Relaxed structures: LaAu10Ag2

In LaAu10Ag2, one Ag atom in 4 was replaced by Li, Mg or Pb. All runs used one cell of 26 atoms, in which the atoms and the lattice relaxed.

LaAu10Ag2 (P-1), relaxed in r2SCAN:
{"group": "P-1", "cell": {"a": 5.587, "b": 7.228, "c": 7.27, "alpha": 81.55, "beta": 67.55, "gamma": 67.35}, "sites": [["Ag", "1b", 0, 0, 0.5], ["Ag", "1f", 0.5, 0, 0.5], ["Au", "1c", 0, 0.5, 0], ["Au", "1e", 0.5, 0.5, 0], ["Au", "2i", 0.0028, 0.3449, 0.6507], ["Au", "2i", 0.2847, 0.2142, 0.2169], ["Au", "2i", 0.3459, 0.6549, 0.6508], ["Au", "2i", 0.4988, 0.7876, 0.2152], ["La", "1a", 0, 0, 0]]}

LaAu10Ag2 (P-1), relaxed in PBEsol:
{"group": "P-1", "cell": {"a": 5.513, "b": 7.165, "c": 7.176, "alpha": 81.59, "beta": 67.59, "gamma": 67.48}, "sites": [["Ag", "1b", 0, 0, 0.5], ["Ag", "1f", 0.5, 0, 0.5], ["Au", "1c", 0, 0.5, 0], ["Au", "1e", 0.5, 0.5, 0], ["Au", "2i", 0.0022, 0.3468, 0.6489], ["Au", "2i", 0.2845, 0.2143, 0.217], ["Au", "2i", 0.3474, 0.6532, 0.649], ["Au", "2i", 0.499, 0.7863, 0.2165], ["La", "1a", 0, 0, 0]]}

LaAu10Ag2 (P-1), relaxed in HSE06:
{"group": "P-1", "cell": {"a": 5.56, "b": 7.244, "c": 7.305, "alpha": 81.7, "beta": 67.79, "gamma": 67.53}, "sites": [["Ag", "1b", 0, 0, 0.5], ["Ag", "1f", 0.5, 0, 0.5], ["Au", "1c", 0, 0.5, 0], ["Au", "1e", 0.5, 0.5, 0], ["Au", "2i", 0.0017, 0.3476, 0.6506], ["Au", "2i", 0.2842, 0.2147, 0.2172], ["Au", "2i", 0.3472, 0.6522, 0.6508], ["Au", "2i", 0.4989, 0.7874, 0.2152], ["La", "1a", 0, 0, 0]]}

Li substituting for Ag in LaAu10Ag2 (P-1), 1 in 4, relaxed in r2SCAN:
26
Lattice="2.7516 6.7381 0.0049 -2.74 -0.0001 6.6383 8.2837 -6.75 0.0269" pbc="T T T"
Au 6.901 -3.378 0.021
La 5.513 0.002 0.048
Au 4.135 3.366 0.01
Au 6.881 3.363 0.023
Au 8.29 -1.433 1.444
Au 2.691 1.38 1.447
Au 2.697 -1.423 1.485
Au 8.293 1.448 1.479
Au 0.09 2.251 2.348
Au 5.494 -2.314 2.354
Au 5.496 2.322 2.373
Au 2.824 4.456 2.372
Ag -1.315 -0.012 3.297
Li 1.389 -0.003 3.327
Ag 6.906 -0.009 3.343
Ag 4.093 0.006 3.357
Au 5.568 -4.442 4.327
Au 2.688 -2.257 4.306
Au 2.705 2.276 4.287
Au 0.033 4.41 4.286
Au 5.52 -1.466 5.207
Au 0.087 -1.386 5.208
Au 0.081 1.417 5.17
Au 5.523 1.415 5.242
La 8.3 -0.02 6.638
Au -1.352 3.369 6.636

Li substituting for Ag in LaAu10Ag2 (P-1), 1 in 4, relaxed in PBEsol:
26
Lattice="2.7157 6.6702 0.0055 -2.6965 -0.0026 6.5628 8.1754 -6.682 0.0386" pbc="T T T"
Au 6.81 -3.344 0.03
Au 4.081 3.332 0.014
Au 6.791 3.329 0.036
La 5.447 0.001 0.06
Au 8.184 -1.427 1.445
Au 2.656 1.382 1.446
Au 2.662 -1.402 1.467
Au 8.184 1.434 1.475
Au 0.07 2.258 2.33
Au 5.409 -2.305 2.351
Au 5.418 2.311 2.363
Au 2.78 4.381 2.352
Ag -1.284 -0.015 3.253
Li 1.374 -0.004 3.292
Ag 4.033 0.006 3.332
Ag 6.82 -0.01 3.314
Au 2.684 2.281 4.239
Au 0.046 4.351 4.227
Au 5.515 -4.385 4.272
Au 2.679 -2.267 4.255
Au 0.093 -1.39 5.138
Au 0.087 1.394 5.118
Au 5.456 -1.454 5.153
Au 5.456 1.407 5.184
La 8.193 -0.021 6.569
Au -1.327 3.332 6.554

Li substituting for Ag in LaAu10Ag2 (P-1), 1 in 4, relaxed in HSE06:
26
Lattice="2.7348 6.7348 0.0107 -2.7143 0.002 6.6967 8.2523 -6.7547 0.044" pbc="T T T"
Au 4.117 -3.371 0.039
Au 6.873 -3.382 0.036
Au 4.114 3.362 0.019
La 5.489 -0.005 0.067
Au 2.681 -1.426 1.51
Au 8.257 -1.449 1.482
Au 2.68 1.387 1.475
Au 8.255 1.438 1.507
Au 5.465 -2.336 2.393
Au 0.074 2.282 2.362
Au 5.467 2.34 2.405
Au 2.784 4.417 2.384
Ag -1.293 -0.012 3.322
Li 1.39 -0.004 3.362
Ag 4.073 0.004 3.403
Ag 6.883 -0.014 3.389
Au 0.047 4.387 4.33
Au 5.567 -4.427 4.375
Au 2.706 -2.29 4.362
Au 2.73 2.31 4.351
Au 0.099 -1.395 5.249
Au 0.098 1.418 5.214
Au 5.511 -1.466 5.272
Au 5.509 1.421 5.297
La 8.277 -0.023 6.712
Au -1.338 3.364 6.685

Mg substituting for Ag in LaAu10Ag2 (P-1), 1 in 4, relaxed in r2SCAN:
26
Lattice="2.7719 6.6712 -0.0005 -2.7766 0.0014 6.728 8.3579 -6.6889 0.0104" pbc="T T T"
Au 6.961 -3.349 0.008
Au 4.168 3.331 0.002
Au 6.943 3.318 0.02
La 5.596 0.007 0.066
Au 2.748 -1.414 1.474
Au 8.347 -1.434 1.453
Au 2.73 1.398 1.454
Au 8.358 1.417 1.475
Au 0.048 2.225 2.323
Au 5.554 -2.307 2.364
Au 5.57 2.327 2.394
Au 2.825 4.403 2.353
Mg 1.394 -0.004 3.366
Ag 4.164 0.016 3.37
Ag 6.959 -0.013 3.371
Ag 1.396 6.648 3.362
Au 8.349 -2.352 4.349
Au 5.593 -4.389 4.38
Au 2.74 -2.233 4.41
Au 2.735 2.261 4.38
Au 0.058 -1.405 5.279
Au 5.56 -1.442 5.268
Au 0.04 1.407 5.259
Au 5.572 1.409 5.29
Au 6.975 -3.343 6.723
La 8.322 -0.032 6.677

Mg substituting for Ag in LaAu10Ag2 (P-1), 1 in 4, relaxed in PBEsol:
26
Lattice="2.735 6.6267 0.0038 -2.7321 0.0025 6.6337 8.2452 -6.6437 0.0179" pbc="T T T"
Au 6.868 -3.326 0.014
Au 4.113 3.309 0.007
Au 6.852 3.298 0.028
La 5.526 0.003 0.076
Au 8.238 -1.43 1.45
Au 2.7 1.391 1.438
Au 2.716 -1.412 1.461
Au 8.245 1.41 1.466
Au 0.035 2.246 2.311
Au 2.774 4.343 2.339
Au 5.474 -2.303 2.353
Au 5.487 2.319 2.375
Mg 1.379 -0.003 3.322
Ag 4.105 0.014 3.334
Ag 6.869 -0.011 3.333
Ag 1.388 6.607 3.314
Au 5.529 -4.346 4.31
Au 2.723 -2.252 4.333
Au 8.251 -2.342 4.291
Au 2.719 2.277 4.309
Au 0.058 -1.397 5.207
Au 5.493 -1.433 5.201
Au 0.042 1.406 5.184
Au 5.501 1.408 5.216
Au 6.886 -3.321 6.639
La 8.212 -0.025 6.59

Mg substituting for Ag in LaAu10Ag2 (P-1), 1 in 4, relaxed in HSE06:
26
Lattice="2.7546 6.6956 -0.0001 -2.7568 0.0008 6.7668 8.3197 -6.7191 0.0199" pbc="T T T"
Au 4.155 -3.358 0.026
Au 6.928 -3.365 0.015
Au 4.146 3.342 0.005
La 5.565 -0.008 0.072
Au 2.731 -1.42 1.484
Au 8.309 -1.45 1.473
Au 2.724 1.408 1.475
Au 8.309 1.42 1.488
Au 0.04 2.268 2.345
Au 5.52 -2.337 2.389
Au 5.54 2.34 2.404
Au 2.794 4.391 2.365
Mg 1.39 -0.006 3.388
Ag 4.138 0.007 3.404
Ag 6.927 -0.017 3.398
Ag 1.397 6.678 3.373
Au 5.58 -4.394 4.408
Au 8.315 -2.375 4.393
Au 2.741 -2.279 4.432
Au 2.741 2.293 4.411
Au 5.546 -1.455 5.309
Au 0.057 -1.419 5.302
Au 0.049 1.409 5.293
Au 5.546 1.415 5.324
La 8.289 -0.027 6.725
Au -1.375 3.347 6.751

Pb substituting for Ag in LaAu10Ag2 (P-1), 1 in 4, relaxed in r2SCAN:
26
Lattice="2.953 6.5881 0.0885 -2.9496 0.0936 6.8091 8.6605 -6.5029 -0.1662" pbc="T T T"
La 8.595 -6.48 -0.055
Au 4.267 -2.85 -0.038
Au 2.128 3.52 0.861
Au 3.197 0.933 1.014
Au 8.755 -1.195 1.182
Au 8.396 1.608 1.307
Au 2.35 -1.658 1.597
Au 8.472 -3.969 2.01
Au 6.058 -2.35 2.187
Au 5.56 2.11 2.238
Ag 7.016 -6.119 3.173
Ag 7.178 -0.048 3.21
Au 2.931 4.679 3.171
Ag 4.405 -0.359 3.314
Pb 1.46 0.724 3.553
Au 5.034 -4.167 4.08
Au 2.689 -2.357 4.281
Au 0.382 4.493 4.369
Au 3.609 2.264 4.513
Au 6.353 -1.854 5.183
Au -0.979 2.112 5.358
Au 5.88 0.927 5.492
Au -0.227 -0.717 5.645
Au 1.608 3.058 6.417
Au 4.187 -3.098 6.499
La 3.037 -0.011 6.696

Pb substituting for Ag in LaAu10Ag2 (P-1), 1 in 4, relaxed in PBEsol (doubtful: this method may have relaxed the cell to another structure than the given one):
26
Lattice="2.822 6.5628 0.0611 -2.7778 0.0466 6.8004 8.3648 -6.5187 -0.0303" pbc="T T T"
La 11.118 0.03 0.09
Au 1.624 3.269 0.596
Au 3.044 0.883 0.947
Au 8.403 -1.246 1.418
Au 8.179 1.544 1.469
Au 2.492 -1.693 1.675
Au 5.685 -2.251 2.282
Au 5.315 2.121 2.264
Au 8.024 -3.973 2.419
Au 2.74 4.468 2.81
Ag 6.852 -6.337 3.323
Ag 4.217 -0.199 3.417
Ag 6.924 0.025 3.359
Pb 1.454 0.527 3.451
Au 5.249 -4.163 4.278
Au 2.881 -2.491 4.35
Au 3.353 2.361 4.494
Au 0.264 4.451 4.479
Au -0.531 1.842 5.223
Au 5.903 -1.564 5.327
Au -0.071 -1.021 5.546
Au 5.709 1.235 5.51
Au 1.524 3.138 6.584
Au 4.268 -3.231 6.732
La 3.058 -0.066 6.704
Au 1.449 -2.965 6.772

Pb substituting for Ag in LaAu10Ag2 (P-1), 1 in 4, relaxed in HSE06:
26
Lattice="2.9465 6.6397 0.0792 -2.9382 0.082 6.8466 8.5772 -6.5247 -0.1773" pbc="T T T"
La 8.516 -6.507 -0.067
Au 4.251 -2.916 -0.064
Au 2.075 3.527 0.824
Au 3.14 0.939 0.985
Au 8.684 -1.18 1.216
Au 8.366 1.634 1.321
Au 2.369 -1.674 1.586
Au 8.4 -3.974 2.069
Au 6.021 -2.339 2.195
Au 5.495 2.157 2.227
Au 2.915 4.695 3.132
Ag 6.959 -6.164 3.205
Ag 7.105 0.006 3.23
Ag 4.344 -0.341 3.333
Pb 1.437 0.66 3.563
Au 5.005 -4.147 4.089
Au 2.654 -2.411 4.293
Au 0.368 4.526 4.392
Au 3.516 2.286 4.493
Au 6.243 -1.782 5.213
Au -0.934 2.131 5.352
Au 5.825 1.042 5.5
Au -0.228 -0.779 5.667
Au 1.584 3.085 6.454
Au 4.171 -3.119 6.553
La 3.009 -0.011 6.726
